TaNbAs3P (Cm)

TaNbAs3P was built from Nb2As3P (C2/m; itself made from NbAs2 by substitution) by replacing 50% of the Nb by Ta in an ordered pattern.

The geometry is from PBE (VASP, 450 eV cutoff) under symmetry constraints. Values from the machine-learned potential MACE-MPA-0 follow a separate relaxation.

Computing times, on virtual CPUs of a shared server
Method | k-points | One run
PBE (VASP) | 8×8×2 | not given
r2SCAN (GPAW) | 8×8×2 | 5.6 min on 8 CPUs
HSE06 (VASP) | 5×5×1 | not given
MACE-MPA-0 | n/a | under 1 s on 1 CPU
One run is the wall time to compute the 12-atom cell from scratch, at fixed geometry with those k-points, plus any analysis of its bands, orbitals and charges, which differs between methods.

The formation energy's elemental references include orthorhombic P.

The crystal is monoclinic (Cm). Its primitive cell in extended XYZ format, in Å:
12
Lattice="4.6481 -1.6883 -0.0178 4.6481 1.6883 -0.0178 -1.6948 0 13.6438" pbc="T T T"
P 0.407 0 7.5
P 7.195 0 6.1
As 4.483 0 10.371
As 6.897 0 9.979
As 1.653 0 12.899
As 0.707 0 3.631
As 3.121 0 3.242
As 5.944 0 0.71
Ta -0.99 0 12.293
Ta 4.531 0 5.533
Nb 3.072 0 8.075
Nb 8.589 0 1.315

At 0 K, MACE-MPA-0 finds no imaginary vibration in a supercell of 48 atoms.

Property | PBE | MACE-MPA-0
Formation energy (eV/atom) | −0.539 | −0.531
Volume per atom (Å³) | 17.84 | 17.65
Bulk modulus (GPa) | n/a | 147

It has no band gap in PBE.